Computed properties of KSn2 (Fd-3m)

KSn2 was derived from KBi2 (Fd-3m) by replacing Bi by Sn.

The geometry is from r2SCAN (VASP, 450 eV cutoff) under symmetry constraints. Values from PBE (VASP), the machine-learned potential SevenNet-0 and TPSS (VASP) follow a separate relaxation.

Computing times, on virtual CPUs of a shared server
Method | k-points | One run
r2SCAN (VASP) | 7×7×7 | not given
r2SCAN (GPAW) | 7×7×7 | 2.4 min on 4 CPUs
PBE (VASP) | 7×7×7 | not given
TPSS (VASP) | 7×7×7 | not given
SevenNet-0 | n/a | under 1 s on 1 CPU
One run is the wall time to compute the 6-atom cell from scratch, at fixed geometry with those k-points, plus any analysis of its bands, orbitals and charges, which differs between methods.

The density of states is a broadened average over interpolated bands, and can be 20% or more from the value at the Fermi level itself.

The crystal is cubic (Fd-3m). Its primitive cell in extended XYZ format, in Å:
6
Lattice="0 4.5391 4.5391 4.5391 0 4.5391 4.5391 4.5391 0" pbc="T T T"
K 0 0 0
K 2.27 2.27 2.27
Sn 5.674 3.404 3.404
Sn 5.674 5.674 5.674
Sn 3.404 3.404 5.674
Sn 3.404 5.674 3.404

Property | r2SCAN | PBE | SevenNet-0 | TPSS
Formation energy (eV/atom) | −0.164 | −0.165 | −0.224 | −0.196
Volume per atom (Å³) | 31.17 | 32.60 | 32.66 | 31.95
Bulk modulus (GPa) | n/a | 26 | 31 | n/a
Density of states at E_F (states/eV per atom) | 0.89 | 0.96 | n/a | 0.94

It has no band gap in r2SCAN, and the states at the Fermi level are mainly Sn p. With 9×9×9 k-points in place of 7×7×7, r2SCAN gives a formation energy of −0.188 eV/atom and a density of states at E_F of 0.54 states/eV per atom.

At 0 K, SevenNet-0 finds it unstable, with imaginary vibration at the zone centre (down to 55i cm⁻¹).